Relaxed structures from a DFT study of Cu on Ga's site in GaP (F-43m)

They can include metastable forms, forms that only their symmetry keeps from distorting, and reference structures, such as a clean host or a free molecule. Many lattices were held, and may come from another functional.

A supercell with the defect (1 Cu, 31 Ga and 32 P atoms, charge -2), relaxed in r2SCAN:
64
Lattice="0 10.9335 0 -10.9335 0 0 0 0 10.9335" pbc="T T T"
Ga -5.467 0.001 0
Cu 0 0.002 0
Ga -8.236 2.698 0.046
Ga -5.467 5.468 0
Ga 0 5.467 0
Ga -2.698 8.237 0.046
P -9.622 1.312 1.311
P -1.312 9.623 1.311
P -4.086 1.364 1.363
P -6.833 4.101 1.363
P -1.364 4.087 1.363
P -9.57 6.848 1.363
P -4.101 6.834 1.363
P -6.848 9.571 1.363
Ga -8.236 0.047 2.697
Ga -10.887 2.698 2.697
Ga -5.464 2.726 2.725
Ga -8.209 5.471 2.725
Ga -2.725 5.464 2.725
Ga -5.47 8.209 2.725
Ga -0.047 8.237 2.697
Ga -2.698 10.887 2.697
P -6.833 1.364 4.1
P -1.364 1.364 4.085
P -9.57 4.101 4.1
P -4.098 4.098 4.097
P -6.836 6.837 4.097
P -1.364 6.834 4.1
P -9.57 9.571 4.085
P -4.101 9.57 4.1
Ga -5.467 0.001 5.466
Ga 0 0.001 5.466
Ga -8.209 2.726 5.469
Ga -2.725 2.726 5.463
Ga -5.467 5.467 5.466
Ga 0 5.468 5.466
Ga -8.209 8.209 5.463
Ga -2.725 8.209 5.469
P -9.57 1.364 6.847
P -4.101 1.364 6.832
P -6.836 4.098 6.835
P -1.364 4.101 6.832
P -9.57 6.834 6.832
P -4.098 6.837 6.835
P -6.833 9.57 6.832
P -1.364 9.571 6.847
Ga -2.698 0.047 8.235
Ga -5.47 2.726 8.208
Ga -0.047 2.698 8.235
Ga -8.209 5.464 8.208
Ga -2.726 5.471 8.208
Ga -10.887 8.237 8.235
Ga -5.464 8.209 8.208
Ga -8.236 10.887 8.235
P -1.312 1.312 9.622
P -6.848 1.364 9.569
P -9.57 4.087 9.569
P -4.101 4.101 9.569
P -6.833 6.834 9.569
P -1.364 6.848 9.569
P -9.622 9.623 9.622
P -4.086 9.571 9.569
Ga -2.698 2.698 10.886
Ga -8.236 8.237 10.886

A supercell with the defect (1 Cu, 107 Ga and 108 P atoms, charge -2), relaxed in r2SCAN:
216
Lattice="0 16.4002 0 -16.4002 0 0 0 0 16.4002" pbc="T T T"
Ga -10.955 0 0
Ga -5.445 0.001 -0.001
Cu 0.001 0.001 0
Ga -8.201 2.729 0
Ga 0 5.445 0
Ga -10.938 5.462 0.007
Ga -13.671 8.2 0
Ga -8.2 8.2 0.001
Ga -2.729 8.201 0
Ga -5.462 10.938 0.006
Ga 0.001 10.955 -0.001
Ga -8.2 13.671 0
Ga -2.692 13.708 0.048
Ga -13.708 2.693 0.051
P -15.091 1.309 1.312
P -1.308 15.092 1.308
P -9.571 1.366 1.366
P -4.08 1.364 1.362
P -12.3 4.1 1.365
P -6.83 4.098 1.367
P -1.363 4.08 1.363
P -15.035 6.829 1.366
P -9.565 6.835 1.367
P -4.097 6.831 1.366
P -12.302 9.57 1.367
P -6.834 9.566 1.366
P -1.365 9.571 1.365
P -15.036 12.32 1.362
P -9.57 12.303 1.366
P -4.099 12.301 1.362
P -12.321 15.037 1.363
P -6.829 15.035 1.365
Ga -13.705 0.05 2.695
Ga -8.2 0 2.729
Ga -16.35 2.695 2.695
Ga -10.941 2.734 2.735
Ga -5.45 2.72 2.719
Ga -13.666 5.459 2.735
Ga -8.198 5.464 2.731
Ga -2.719 5.45 2.719
Ga -10.936 8.202 2.731
Ga -5.463 8.199 2.731
Ga 0 8.201 2.729
Ga -8.201 10.937 2.731
Ga -2.733 10.943 2.733
Ga -13.681 10.95 2.719
Ga -10.95 13.681 2.719
Ga -5.458 13.667 2.733
Ga -0.048 13.708 2.692
Ga -2.692 16.353 2.692
P -12.299 1.364 4.102
P -6.83 1.367 4.097
P -1.362 1.364 4.08
P -15.036 4.101 4.102
P -9.565 4.1 4.1
P -4.096 4.096 4.096
P -12.3 6.835 4.1
P -6.832 6.833 4.099
P -1.366 6.831 4.097
P -15.033 9.57 4.097
P -9.567 9.568 4.099
P -4.099 9.566 4.099
P -12.304 12.304 4.096
P -6.834 12.301 4.099
P -1.362 12.301 4.099
P -15.036 15.038 4.08
P -9.57 15.034 4.097
P -4.099 15.038 4.099
Ga 0.001 0.001 5.445
Ga -2.719 2.72 5.45
Ga -13.681 13.681 5.45
Ga -10.936 0.005 5.464
Ga -13.666 2.734 5.46
Ga -8.198 2.731 5.464
Ga -16.395 5.464 5.464
Ga -10.935 5.465 5.466
Ga -5.461 5.461 5.461
Ga -13.669 8.202 5.464
Ga -8.2 8.2 5.465
Ga -2.731 8.199 5.463
Ga -10.939 10.939 5.461
Ga -5.465 10.935 5.465
Ga -0.006 10.938 5.462
Ga -8.201 13.669 5.463
Ga -2.733 13.667 5.458
Ga -5.462 16.394 5.462
P -15.035 1.366 6.83
P -9.565 1.367 6.835
P -4.097 1.367 6.83
P -12.3 4.1 6.836
P -6.832 4.1 6.832
P -1.367 4.098 6.83
P -15.033 6.835 6.835
P -9.567 6.834 6.834
P -4.099 6.833 6.832
P -12.3 9.568 6.832
P -6.833 9.567 6.833
P -1.366 9.566 6.834
P -15.033 12.303 6.83
P -9.567 12.301 6.832
P -4.099 12.301 6.834
P -12.302 15.034 6.83
P -6.834 15.034 6.834
P -1.365 15.035 6.829
Ga -13.671 0 8.201
Ga -8.2 -0.001 8.2
Ga -2.729 0 8.2
Ga -10.937 2.73 8.203
Ga -5.464 2.731 8.198
Ga 0 2.729 8.201
Ga -13.67 5.463 8.203
Ga -8.2 5.464 8.2
Ga -2.731 5.464 8.198
Ga -10.936 8.2 8.2
Ga -5.465 8.2 8.2
Ga -0.001 8.2 8.2
Ga -13.669 10.937 8.198
Ga -8.2 10.936 8.2
Ga -2.731 10.937 8.201
Ga -10.936 13.669 8.198
Ga -5.463 13.669 8.201
Ga 0 13.671 8.2
P -12.303 1.366 9.571
P -6.835 1.367 9.565
P -1.366 1.365 9.571
P -15.034 4.097 9.571
P -9.569 4.099 9.569
P -4.1 4.1 9.565
P -12.301 6.832 9.569
P -6.834 6.834 9.566
P -1.367 6.835 9.565
P -15.033 9.565 9.565
P -9.567 9.567 9.566
P -4.099 9.568 9.567
P -12.3 12.3 9.565
P -6.832 12.301 9.567
P -1.366 12.303 9.57
P -15.035 15.034 9.571
P -9.565 15.033 9.565
P -4.097 15.034 9.57
Ga -5.464 0.005 10.936
Ga -8.203 2.73 10.937
Ga -2.735 2.734 10.941
Ga -10.94 5.46 10.94
Ga -5.466 5.465 10.935
Ga -0.007 5.462 10.938
Ga -13.67 8.197 10.937
Ga -8.2 8.2 10.936
Ga -2.731 8.202 10.936
Ga -16.395 10.936 10.936
Ga -10.935 10.934 10.935
Ga -5.461 10.939 10.939
Ga -13.666 13.666 10.941
Ga -8.198 13.669 10.936
Ga -2.719 13.681 10.95
Ga -10.938 16.393 10.938
Ga 0 0 10.955
Ga -13.682 2.718 10.952
P -15.039 1.362 12.322
P -9.571 1.366 12.303
P -4.102 1.364 12.299
P -12.305 4.095 12.305
P -6.836 4.1 12.3
P -1.365 4.1 12.3
P -15.034 6.829 12.303
P -9.569 6.832 12.301
P -4.1 6.835 12.3
P -12.3 9.564 12.3
P -6.832 9.568 12.3
P -1.367 9.57 12.302
P -15.036 12.298 12.299
P -9.565 12.3 12.3
P -4.096 12.304 12.304
P -12.3 15.036 12.3
P -6.83 15.034 12.302
P -1.363 15.037 12.321
Ga -8.201 0 13.671
Ga -2.695 0.05 13.705
Ga -10.952 2.718 13.682
Ga -5.46 2.734 13.666
Ga -0.051 2.693 13.708
Ga -13.682 5.449 13.682
Ga -8.203 5.463 13.67
Ga -2.735 5.459 13.666
Ga -10.937 8.197 13.67
Ga -5.464 8.202 13.669
Ga 0 8.2 13.671
Ga -13.666 10.94 13.666
Ga -8.198 10.937 13.669
Ga -2.719 10.95 13.681
Ga -16.35 13.705 13.705
Ga -10.941 13.666 13.666
Ga -5.45 13.681 13.681
Ga -13.708 16.349 13.708
P -12.322 1.362 15.039
P -6.83 1.366 15.034
P -15.039 4.078 15.039
P -9.571 4.097 15.034
P -4.102 4.101 15.036
P -12.303 6.829 15.034
P -6.835 6.835 15.033
P -1.366 6.829 15.035
P -15.035 9.57 15.034
P -9.565 9.565 15.033
P -4.097 9.57 15.033
P -12.299 12.298 15.036
P -6.83 12.303 15.033
P -1.362 12.32 15.036
P -9.571 15.034 15.035
P -4.08 15.038 15.036
P -1.312 1.309 15.091
P -15.091 15.088 15.091
Ga -2.695 2.695 16.35
Ga -5.464 5.464 16.395
Ga -10.936 10.936 16.395
Ga -13.705 13.705 16.35

A supercell with the defect (1 Cu, 31 Ga and 32 P atoms, charge -2), relaxed in HSE06 with r2SCAN's correction to the forces for the k-mesh:
64
Lattice="0 10.9251 0 -10.9251 0 0 0 0 10.9251" pbc="T T T"
Ga -5.463 -0.001 0.001
Cu 0 0.001 0
Ga -8.226 2.699 0.047
Ga -5.463 5.462 0
Ga -0.001 5.462 0.001
Ga -2.7 8.225 0.048
P -9.603 1.322 1.32
P -1.322 9.603 1.322
P -4.082 1.363 1.362
P -6.825 4.1 1.363
P -1.362 4.083 1.362
P -9.562 6.843 1.362
P -4.099 6.826 1.363
P -6.842 9.563 1.362
Ga -8.227 0.046 2.699
Ga -10.879 2.698 2.699
Ga -5.46 2.722 2.723
Ga -8.203 5.465 2.723
Ga -2.724 5.458 2.724
Ga -5.467 8.201 2.724
Ga -0.048 8.225 2.7
Ga -2.7 10.877 2.7
P -6.826 1.363 4.098
P -1.362 1.363 4.082
P -9.562 4.099 4.098
P -4.094 4.095 4.094
P -6.83 6.831 4.094
P -1.363 6.826 4.099
P -9.562 9.563 4.082
P -4.099 9.562 4.099
Ga -5.463 0 5.463
Ga -0.001 -0.001 5.463
Ga -8.202 2.723 5.466
Ga -2.723 2.722 5.46
Ga -5.463 5.462 5.463
Ga 0 5.462 5.463
Ga -8.203 8.202 5.46
Ga -2.724 8.201 5.467
P -9.562 1.364 6.841
P -4.098 1.363 6.826
P -6.83 4.095 6.83
P -1.363 4.1 6.825
P -9.562 6.827 6.826
P -4.094 6.831 6.83
P -6.826 9.563 6.826
P -1.362 9.563 6.842
Ga -2.699 0.046 8.227
Ga -5.466 2.723 8.202
Ga -0.047 2.699 8.226
Ga -8.202 5.459 8.202
Ga -2.723 5.465 8.203
Ga -10.879 8.226 8.227
Ga -5.46 8.202 8.203
Ga -8.226 10.878 8.226
P -1.32 1.322 9.603
P -6.841 1.364 9.562
P -9.562 4.084 9.562
P -4.098 4.099 9.562
P -6.826 6.827 9.562
P -1.362 6.843 9.562
P -9.603 9.605 9.603
P -4.082 9.563 9.562
Ga -2.699 2.698 10.879
Ga -8.227 8.226 10.879

A supercell with the defect (1 Cu, 31 Ga and 32 P atoms, charge -2), relaxed in PBEsol with r2SCAN's correction to the forces for the k-mesh:
64
Lattice="0 10.9486 0 -10.9486 0 0 0 0 10.9486" pbc="T T T"
Ga -5.475 -0.001 0.001
Ga -5.475 5.474 0.001
Ga -0.001 5.474 0.001
Ga -2.699 8.249 0.049
Ga -8.25 2.699 0.05
P -9.646 1.303 1.303
P -1.299 9.65 1.299
P -4.089 1.366 1.365
P -6.843 4.106 1.365
P -1.365 4.09 1.365
P -4.104 6.845 1.364
P -9.582 6.86 1.365
P -6.858 9.584 1.365
Ga -8.249 0.048 2.701
Ga -10.901 2.7 2.701
Ga -5.471 2.728 2.73
Ga -8.22 5.477 2.73
Ga -2.729 5.471 2.729
Ga -5.478 8.219 2.729
Ga -0.049 8.249 2.699
Ga -2.699 10.9 2.699
P -6.843 1.366 4.105
P -1.365 1.366 4.089
P -9.583 4.106 4.105
P -4.102 4.104 4.102
P -6.844 6.846 4.102
P -1.364 6.845 4.104
P -9.582 9.584 4.089
P -4.104 9.585 4.104
Ga -5.475 -0.001 5.475
Ga -0.001 -0.001 5.475
Ga -8.221 2.727 5.48
Ga -2.73 2.728 5.471
Ga -5.475 5.473 5.475
Ga -0.001 5.474 5.475
Ga -8.221 8.219 5.472
Ga -2.729 8.219 5.478
P -4.105 1.366 6.843
P -6.845 4.103 6.845
P -1.365 4.106 6.843
P -9.583 6.844 6.843
P -4.102 6.846 6.844
P -6.843 9.584 6.843
P -9.583 1.365 6.859
P -1.365 9.584 6.858
Ga -2.701 0.048 8.249
Ga -5.48 2.727 8.221
Ga -0.05 2.699 8.25
Ga -8.221 5.469 8.221
Ga -2.73 5.477 8.221
Ga -10.901 8.247 8.249
Ga -5.471 8.219 8.221
Ga -8.25 10.898 8.25
P -1.303 1.303 9.646
P -6.86 1.365 9.583
P -9.583 4.089 9.583
P -4.105 4.106 9.583
P -6.843 6.844 9.583
P -1.365 6.86 9.582
P -9.646 9.645 9.646
P -4.089 9.584 9.582
Cu -10.946 0.003 10.946
Ga -2.701 2.7 10.901
Ga -8.249 8.247 10.901
